Relaxed structures: Sc2AlN3

In Sc2AlN3, every Al atom was replaced by Ga or Y. Each began in the structure of Sc2AlN3, and the atoms and the lattice relaxed within its symmetry.

Sc2AlN3 (Pmmn), relaxed in LDA (ABINIT):
{"group": "Pmmn", "origin": 2, "cell": {"a": 3.024, "b": 4.361, "c": 9.074}, "sites": [["Al", "2a", 0.25, 0.25, 0.4199], ["N", "2b", 0.25, 0.75, 0.0864], ["N", "2b", 0.25, 0.75, 0.4319], ["N", "2b", 0.25, 0.75, 0.7357], ["Sc", "2a", 0.25, 0.25, 0.0876], ["Sc", "2a", 0.25, 0.25, 0.7376]]}

Sc2GaN3 (Pmmn), relaxed in PBEsol (VASP):
{"group": "Pmmn", "origin": 2, "cell": {"a": 3.109, "b": 4.453, "c": 9.21}, "sites": [["Ga", "2a", 0.25, 0.25, 0.4177], ["N", "2b", 0.25, 0.75, 0.0873], ["N", "2b", 0.25, 0.75, 0.4292], ["N", "2b", 0.25, 0.75, 0.7441], ["Sc", "2a", 0.25, 0.25, 0.0859], ["Sc", "2a", 0.25, 0.25, 0.7393]]}

Sc2GaN3 (Pmmn), relaxed in LDA (ABINIT):
{"group": "Pmmn", "origin": 2, "cell": {"a": 3.078, "b": 4.407, "c": 9.112}, "sites": [["Ga", "2a", 0.25, 0.25, 0.4174], ["N", "2b", 0.25, 0.75, 0.0874], ["N", "2b", 0.25, 0.75, 0.4294], ["N", "2b", 0.25, 0.75, 0.7441], ["Sc", "2a", 0.25, 0.25, 0.086], ["Sc", "2a", 0.25, 0.25, 0.739]]}

Sc2GaN3 (Pmmn), relaxed in r2SCAN (VASP):
{"group": "Pmmn", "origin": 2, "cell": {"a": 3.122, "b": 4.479, "c": 9.271}, "sites": [["Ga", "2a", 0.25, 0.25, 0.4183], ["N", "2b", 0.25, 0.75, 0.087], ["N", "2b", 0.25, 0.75, 0.4294], ["N", "2b", 0.25, 0.75, 0.7425], ["Sc", "2a", 0.25, 0.25, 0.0861], ["Sc", "2a", 0.25, 0.25, 0.7388]]}

Sc2YN3 (Pmmn), relaxed in LDA (ABINIT):
{"group": "Pmmn", "origin": 2, "cell": {"a": 3.214, "b": 4.588, "c": 9.693}, "sites": [["N", "2b", 0.25, 0.75, 0.0811], ["N", "2b", 0.25, 0.75, 0.4044], ["N", "2b", 0.25, 0.75, 0.7637], ["Sc", "2a", 0.25, 0.25, 0.0787], ["Sc", "2a", 0.25, 0.25, 0.76], ["Y", "2a", 0.25, 0.25, 0.4104]]}

Sc2GaN3 (Pmmn), held on the lattice of Sc2AlN3, relaxed in PBEsol (VASP):
{"group": "Pmmn", "origin": 2, "cell": {"a": 3.054, "b": 4.406, "c": 9.166}, "sites": [["Ga", "2a", 0.25, 0.25, 0.4175], ["N", "2b", 0.25, 0.75, 0.0873], ["N", "2b", 0.25, 0.75, 0.4295], ["N", "2b", 0.25, 0.75, 0.7437], ["Sc", "2a", 0.25, 0.25, 0.0859], ["Sc", "2a", 0.25, 0.25, 0.739]]}

Sc2GaN3 (Pmmn), held on the lattice of Sc2AlN3, relaxed in LDA (ABINIT):
{"group": "Pmmn", "origin": 2, "cell": {"a": 3.024, "b": 4.361, "c": 9.074}, "sites": [["Ga", "2a", 0.25, 0.25, 0.4172], ["N", "2b", 0.25, 0.75, 0.0874], ["N", "2b", 0.25, 0.75, 0.4297], ["N", "2b", 0.25, 0.75, 0.7438], ["Sc", "2a", 0.25, 0.25, 0.0859], ["Sc", "2a", 0.25, 0.25, 0.7388]]}

Sc2GaN3 (Pmmn), held on the lattice of Sc2AlN3, relaxed in r2SCAN (VASP):
{"group": "Pmmn", "origin": 2, "cell": {"a": 3.064, "b": 4.433, "c": 9.219}, "sites": [["Ga", "2a", 0.25, 0.25, 0.4182], ["N", "2b", 0.25, 0.75, 0.087], ["N", "2b", 0.25, 0.75, 0.4297], ["N", "2b", 0.25, 0.75, 0.7421], ["Sc", "2a", 0.25, 0.25, 0.0861], ["Sc", "2a", 0.25, 0.25, 0.7386]]}
